Trigonal CaFe2Al2O7 from first principles

The starting structure is that of CaAl2B2O7 (R-3c), with Al replaced by Fe, and B replaced by Al.

VASP relaxed the atoms and the lattice in PBE+U, with PBE PAW potentials (O, Al, Ca_pv, Fe_pv), a 520 eV cutoff, Gaussian smearing of 0.05 eV, U = 5.3 eV on Fe d and 5×5×5 k-points along the computed cell's own vectors. r2SCAN was run once at that geometry, with no U, from the same starting spins. The spins are collinear and spin–orbit coupling is left out, so no moment has an orbital part. An atom's moment is the part within a sphere round it, so the atoms' moments needn't add up to the cell's. In a test, such moments on V to Ni lay typically 0.2 to 0.4 μB from measured ordered moments. In a test, a search of spin orders like the one below ended with antiparallel spins for three in four known antiferromagnets, and with parallel ones for seven in eight ferromagnets.

Computing times, on virtual CPUs of a shared Intel Xeon server
Method | k-points | Work | Runs | Total CPU time
PBE+U (VASP) | 5×5×5 | 1 cell of 24 atoms, relaxed | 6 | 3.2 h
r2SCAN (VASP) | 5×5×5 | 1 cell of 24 atoms, fixed geometry | 1 | 73 min
A total includes any relaxation, mostly from another method's geometry, and further runs for band edges, spin states, other properties or references, whose cells and meshes can differ.

The PBE+U formation energy is against the pure elements, each relaxed by the same method but with no U on Fe. It includes the fitted corrections of Wang et al. (2021) that the Materials Project uses: −0.687 eV for each O and −2.256 eV for each Fe. In a test on known compounds, such values lay typically 0.05 eV per atom from measured enthalpies, and over 0.18 in one case of ten. It doesn't show whether the crystal is stable against other compounds.

The crystal is trigonal (R-3c). Its 24-atom cell in JSON:
{"lattice_angstrom": [[2.7178, 4.7075, 0.0], [-2.7178, 4.7075, 0.0], [0.0, -3.1383, 15.7397]], "species": ["O", "O", "O", "O", "O", "O", "O", "O", "O", "O", "O", "O", "O", "O", "Al", "Al", "Al", "Al", "Ca", "Ca", "Fe", "Fe", "Fe", "Fe"], "fractional": [[0.1632, 0.5325, 0.585], [0.6632, 0.3893, 0.085], [0.3368, 0.6107, 0.915], [0.4675, 0.1107, 0.415], [0.8368, 0.4675, 0.415], [0.8893, 0.1632, 0.585], [0.0325, 0.6632, 0.085], [0.9675, 0.3368, 0.915], [0.3893, 0.0325, 0.085], [0.1107, 0.8368, 0.415], [0.5325, 0.8893, 0.585], [0.75, 0.75, 0.25], [0.6107, 0.9675, 0.915], [0.25, 0.25, 0.75], [0.3605, 0.3605, 0.0815], [0.1395, 0.1395, 0.4185], [0.6395, 0.6395, 0.9185], [0.8605, 0.8605, 0.5815], [0.0, 0.0, 0.0], [0.5, 0.5, 0.5], [0.7119, 0.7119, 0.1356], [0.2119, 0.2119, 0.6356], [0.2881, 0.2881, 0.8644], [0.7881, 0.7881, 0.3644]]}

Spin moments in μB, in the same order of atoms:
PBE+U: 0.10 0.10 −0.10 −0.10 −0.10 0.10 0.10 −0.10 0.10 −0.10 0.10 0.00 −0.10 0.00 0.02 −0.02 −0.02 0.02 0.00 0.00 4.20 4.20 −4.20 −4.20
r2SCAN: 0.13 0.13 −0.13 −0.13 −0.13 0.13 0.13 −0.13 0.13 −0.13 0.13 0.00 −0.13 0.00 0.02 −0.02 −0.02 0.02 0.00 0.00 3.98 3.98 −3.98 −3.98

Property | Method and value
Net spin moment of the 24-atom cell | PBE+U gives 0.00 μB, r2SCAN gives 0.00 μB
Formation energy | PBE+U gives −2.485 eV/atom
Volume | PBE+U gives 16.78 Å³ per atom

In PBE+U the state given has antiparallel spins that cancel, and a gap at the computed k-points. Its spins started with sizes of 5 μB on Fe. The crystal was first relaxed from a start with parallel spins, and two other patterns of signs were then tried at that geometry. The lower lay 121 meV per atom of Fe below the first state, so it was relaxed in its turn and is the one given. The first had parallel spins, with a net moment of 20.00 μB for this cell. An order that wasn't tried may lie lower. The relaxation kept the symmetry of the atoms and their starting spins. Any distortions of under 0.02 Å were then averaged out.